Relaxed structures: MgZn3S3Te

One point defect at a time was put into MgZn3S3Te: Te-on-S antisite (site 3 of 6); Te vacancy (next to 4 Zn). The perfect cell has 48 atoms. Its lattice was held, and the atoms relaxed.

A neutral Te-on-S antisite (site 3 of 6) in MgZn3S3Te (P3m1), 48-atom cell, relaxed in r2SCAN (VASP):
{"group": "P31m", "cell": {"a": 6.915, "c": 26.071}, "sites": [["Mg", "1a", 0, 0, 0.4927], ["Mg", "1a", 0, 0, 0.9806], ["Mg", "2b", "1/3", "2/3", 0.4923], ["Mg", "2b", "1/3", "2/3", 0.9928], ["S", "1a", 0, 0, 0.3466], ["S", "1a", 0, 0, 0.8463], ["S", "2b", "1/3", "2/3", 0.0875], ["S", "2b", "1/3", "2/3", 0.349], ["S", "2b", "1/3", "2/3", 0.8442], ["S", "3c", 0, 0.3325, 0.7299], ["S", "3c", 0, 0.6589, 0.9602], ["S", "3c", 0, 0.6674, 0.4635], ["Te", "1a", 0, 0, 0.0859], ["Te", "1a", 0, 0, 0.599], ["Te", "2b", "1/3", "2/3", 0.5989], ["Te", "3c", 0, 0.3379, 0.2182], ["Zn", "1a", 0, 0, 0.2571], ["Zn", "1a", 0, 0, 0.7561], ["Zn", "2b", "1/3", "2/3", 0.2607], ["Zn", "2b", "1/3", "2/3", 0.7547], ["Zn", "3c", 0, 0.3332, 0.641], ["Zn", "3c", 0, 0.3604, 0.1175], ["Zn", "3c", 0, 0.662, 0.8709], ["Zn", "3c", 0, 0.668, 0.3739]]}

A neutral Te-on-S antisite (site 3 of 6) in MgZn3S3Te (P3m1), 48-atom cell, relaxed in PBEsol (VASP):
{"group": "P31m", "cell": {"a": 6.876, "c": 25.983}, "sites": [["Mg", "1a", 0, 0, 0.493], ["Mg", "1a", 0, 0, 0.98], ["Mg", "2b", "1/3", "2/3", 0.4925], ["Mg", "2b", "1/3", "2/3", 0.9932], ["S", "1a", 0, 0, 0.3463], ["S", "1a", 0, 0, 0.8464], ["S", "2b", "1/3", "2/3", 0.088], ["S", "2b", "1/3", "2/3", 0.3489], ["S", "2b", "1/3", "2/3", 0.844], ["S", "3c", 0, 0.3323, 0.7303], ["S", "3c", 0, 0.6579, 0.9597], ["S", "3c", 0, 0.6674, 0.463], ["Te", "1a", 0, 0, 0.0857], ["Te", "1a", 0, 0, 0.5993], ["Te", "2b", "1/3", "2/3", 0.5993], ["Te", "3c", 0, 0.3381, 0.218], ["Zn", "1a", 0, 0, 0.257], ["Zn", "1a", 0, 0, 0.7564], ["Zn", "2b", "1/3", "2/3", 0.2608], ["Zn", "2b", "1/3", "2/3", 0.7547], ["Zn", "3c", 0, 0.333, 0.6417], ["Zn", "3c", 0, 0.36, 0.1176], ["Zn", "3c", 0, 0.6618, 0.8706], ["Zn", "3c", 0, 0.6687, 0.3736]]}

A neutral Te vacancy (next to 4 Zn) in MgZn3S3Te (P3m1), 48-atom cell, relaxed in r2SCAN (VASP):
{"group": "P31m", "cell": {"a": 6.915, "c": 26.071}, "sites": [["Mg", "3c", 0, 0.664, 0.9948], ["Mg", "3c", 0, 0.6678, 0.4898], ["S", "1a", 0, 0, 0.7312], ["S", "2b", "1/3", "2/3", 0.731], ["S", "3c", 0, 0.3316, 0.9651], ["S", "3c", 0, 0.335, 0.4603], ["S", "3c", 0, 0.6665, 0.8479], ["S", "3c", 0, 0.6674, 0.0902], ["S", "3c", 0, 0.6722, 0.3425], ["Te", "2b", "1/3", "2/3", 0.2217], ["Te", "3c", 0, 0.6669, 0.5983], ["Zn", "1a", 0, 0, 0.1011], ["Zn", "1a", 0, 0, 0.6413], ["Zn", "2b", "1/3", "2/3", 0.1225], ["Zn", "2b", "1/3", "2/3", 0.6411], ["Zn", "3c", 0, 0.3332, 0.3697], ["Zn", "3c", 0, 0.3333, 0.8745], ["Zn", "3c", 0, 0.6666, 0.757], ["Zn", "3c", 0, 0.7614, 0.2526]]}

A neutral Te vacancy (next to 4 Zn) in MgZn3S3Te (P3m1), 48-atom cell, relaxed in PBEsol (VASP):
{"group": "P31m", "cell": {"a": 6.876, "c": 25.983}, "sites": [["Mg", "3c", 0, 0.664, 0.9953], ["Mg", "3c", 0, 0.6679, 0.4897], ["S", "1a", 0, 0, 0.7315], ["S", "2b", "1/3", "2/3", 0.7313], ["S", "3c", 0, 0.3315, 0.9647], ["S", "3c", 0, 0.3352, 0.4592], ["S", "3c", 0, 0.6665, 0.8479], ["S", "3c", 0, 0.6665, 0.0911], ["S", "3c", 0, 0.6718, 0.3419], ["Te", "2b", "1/3", "2/3", 0.2224], ["Te", "3c", 0, 0.667, 0.5985], ["Zn", "1a", 0, 0, 0.1013], ["Zn", "1a", 0, 0, 0.6419], ["Zn", "2b", "1/3", "2/3", 0.123], ["Zn", "2b", "1/3", "2/3", 0.6416], ["Zn", "3c", 0, 0.3331, 0.3688], ["Zn", "3c", 0, 0.3331, 0.8744], ["Zn", "3c", 0, 0.6665, 0.7572], ["Zn", "3c", 0, 0.7632, 0.2524]]}
